Relaxed structures: SrO

The outermost plane of O on both faces of a (10-11) film of SrO was replaced by S or Se. The film has 20 atoms in its cell. They relaxed, at the in-plane lattice that an earlier step gave it.

A (10-11) film of SrO, about 15 Å thick, relaxed in PBEsol:
20
Lattice="4.2355 0 0 -2.1178 6.2896 0 0 0 27.4374" pbc="T T F"
O 2.118 1.753 6.957
Sr 0 2.44 7.52
Sr 0 6.076 8.081
O 0 0.383 9.041
O 0 3.922 9.474
Sr 2.118 4.589 10.483
Sr 0 1.827 10.996
O 2.118 2.53 11.987
O 2.118 6.034 12.473
Sr 2.118 0.452 13.468
Sr 2.118 3.961 13.969
O 0 4.669 14.965
O 2.118 1.883 15.451
Sr 0 2.586 16.441
Sr 0 6.114 16.955
O 0 0.491 17.963
O 0 4.03 18.396
Sr 2.118 4.627 19.356
Sr 0 1.973 19.917
O 2.118 2.66 20.48

A (10-11) film of SrO, about 15 Å thick, relaxed in r2SCAN:
20
Lattice="4.2355 0 0 -2.1178 6.2896 0 0 0 27.4374" pbc="T T F"
O 2.118 1.729 6.841
Sr 0 2.425 7.428
Sr 0 6.042 7.988
O 0 0.363 8.971
O 0 3.904 9.41
Sr 2.118 4.581 10.444
Sr 0 1.811 10.945
O 2.118 2.525 11.963
O 2.118 6.027 12.452
Sr 2.118 0.456 13.47
Sr 2.118 3.957 13.967
O 0 4.676 14.986
O 2.118 1.888 15.475
Sr 0 2.602 16.492
Sr 0 6.122 16.993
O 0 0.509 18.028
O 0 4.05 18.466
Sr 2.118 4.661 19.45
Sr 0 1.988 20.01
O 2.118 2.684 20.597

A (10-11) film of SrO, about 15 Å thick, with S for the outermost O, relaxed in PBEsol:
20
Lattice="4.2355 0 0 -2.1178 6.2896 0 0 0 26.5214" pbc="T T F"
S 2.118 1.667 5.637
Sr 0 2.429 7.077
Sr 0 5.93 7.528
O 0 0.363 8.538
O 0 3.921 9.036
Sr 2.118 4.602 10.038
Sr 0 1.812 10.523
O 2.118 2.524 11.52
O 2.118 6.038 12.021
Sr 2.118 0.457 13.013
Sr 2.118 3.956 13.508
O 0 4.664 14.5
O 2.118 1.889 15.001
Sr 0 2.601 15.998
Sr 0 6.101 16.483
O 0 0.492 17.485
O 0 4.05 17.983
Sr 2.118 4.772 18.993
Sr 0 1.984 19.445
S 2.118 2.746 20.884

A (10-11) film of SrO, about 15 Å thick, with S for the outermost O, relaxed in r2SCAN:
20
Lattice="4.2355 0 0 -2.1178 6.2896 0 0 0 26.5214" pbc="T T F"
S 2.118 1.677 5.533
Sr 0 2.409 7.01
Sr 0 5.89 7.412
O 0 0.337 8.462
O 0 3.905 8.978
Sr 2.118 4.597 9.997
Sr 0 1.794 10.475
O 2.118 2.517 11.496
O 2.118 6.032 12.001
Sr 2.118 0.461 13.018
Sr 2.118 3.952 13.504
O 0 4.67 14.52
O 2.118 1.896 15.026
Sr 0 2.619 16.046
Sr 0 6.105 16.525
O 0 0.508 17.543
O 0 4.076 18.059
Sr 2.118 4.813 19.109
Sr 0 2.004 19.512
S 2.118 2.736 20.989

A (10-11) film of SrO, about 15 Å thick, with Se for the outermost O, relaxed in PBEsol:
20
Lattice="4.2355 0 0 -2.1178 6.2896 0 0 0 26.5214" pbc="T T F"
Se 2.118 1.786 5.46
Sr 0 2.406 7.159
Sr 0 5.886 7.447
O 0 0.336 8.512
O 0 3.942 9.05
Sr 2.118 4.613 10.032
Sr 0 1.803 10.529
O 2.118 2.517 11.518
O 2.118 6.046 12.025
Sr 2.118 0.457 13.021
Sr 2.118 3.956 13.5
O 0 4.656 14.497
O 2.118 1.896 15.003
Sr 0 2.61 15.992
Sr 0 6.089 16.49
O 0 0.471 17.471
O 0 4.077 18.01
Sr 2.118 4.816 19.074
Sr 0 2.007 19.363
Se 2.118 2.627 21.061

A (10-11) film of SrO, about 15 Å thick, with Se for the outermost O, relaxed in r2SCAN:
20
Lattice="4.2355 0 0 -2.1178 6.2896 0 0 0 26.5214" pbc="T T F"
Se 2.118 1.841 5.371
Sr 0 2.385 7.109
Sr 0 5.843 7.316
O 0 0.304 8.43
O 0 3.928 8.996
Sr 2.118 4.612 9.988
Sr 0 1.786 10.483
O 2.118 2.51 11.493
O 2.118 6.041 12.006
Sr 2.118 0.461 13.027
Sr 2.118 3.952 13.495
O 0 4.661 14.515
O 2.118 1.903 15.028
Sr 0 2.627 16.038
Sr 0 6.091 16.533
O 0 0.485 17.525
O 0 4.109 18.091
Sr 2.118 4.86 19.205
Sr 0 2.028 19.413
Se 2.118 2.572 21.15
